Relaxed structures: AgCoGaO3

Films of AgCoGaO3 with (100) faces were cut to different thicknesses. Each has the bulk's composition, and bare surfaces. Indices refer to the conventional cell of the ordered crystal (Pmn21). The in-plane lattice was held at the bulk's, and all atoms relaxed.

The (100) surface of AgCoGaO3 (Pmn21), 4.0 Å film, spin-polarized, relaxed in PBE:
12
Lattice="3.3812 0 0 0 10.6508 0 0 0 15.0016" pbc="T T F"
Ag 0.82 9.623 5.778
O 2.512 5.724 6.211
O 2.564 1.123 6.667
Co 0.821 4.978 6.666
O 2.508 8.805 7.158
Ga 0.873 1.7 7.367
Ga 2.508 7.026 7.635
O 0.873 3.479 7.844
O 0.817 6.448 8.334
Co 2.56 10.303 8.336
O 0.869 0.398 8.79
Ag 2.561 4.298 9.224

The (100) surface of AgCoGaO3 (Pmn21), 6.0 Å film, spin-polarized, relaxed in PBE:
18
Lattice="3.3812 0 0 0 10.6508 0 0 0 17.0032" pbc="T T F"
Ag 2.769 8.883 6.097
O 2.804 0.84 6.283
Co 1.005 5.411 6.491
O 2.7 6.501 6.473
Ga 1.113 1.683 6.653
O 1.119 3.527 6.675
O 1.113 0.97 8.502
Ag 2.779 3.703 8.502
O 0.984 6.003 8.502
Ga 2.674 6.89 8.502
O 2.453 8.747 8.502
Co 2.824 10.529 8.502
O 1.119 3.527 10.328
Ga 1.113 1.683 10.351
Co 1.005 5.411 10.513
O 2.7 6.501 10.53
O 2.804 0.84 10.721
Ag 2.769 8.883 10.906

The (100) surface of AgCoGaO3 (Pmn21), 8.0 Å film, spin-polarized, relaxed in PBE:
24
Lattice="3.3812 0 0 0 10.6508 0 0 0 19.0048" pbc="T T F"
O 2.545 6.001 5.741
Co 0.852 5.474 6.2
O 2.538 1.008 6.3
Ag 0.85 8.602 6.456
Ga 0.847 1.805 6.722
O 0.851 3.638 6.826
Co 2.54 10.296 7.768
O 0.854 6.49 8.059
O 0.844 0.861 8.443
Ag 2.535 3.911 8.467
Ga 2.544 6.966 8.829
O 2.547 8.854 8.899
O 0.834 3.529 10.106
Ga 0.838 1.641 10.176
Ag 0.846 9.236 10.538
O 2.538 6.186 10.562
O 2.528 1.164 10.945
Co 0.841 4.97 11.237
O 2.53 8.963 12.179
Ga 2.534 7.13 12.282
Ag 2.532 3.276 12.549
O 0.843 6.333 12.704
Co 2.529 0.149 12.805
O 0.836 0.676 13.264
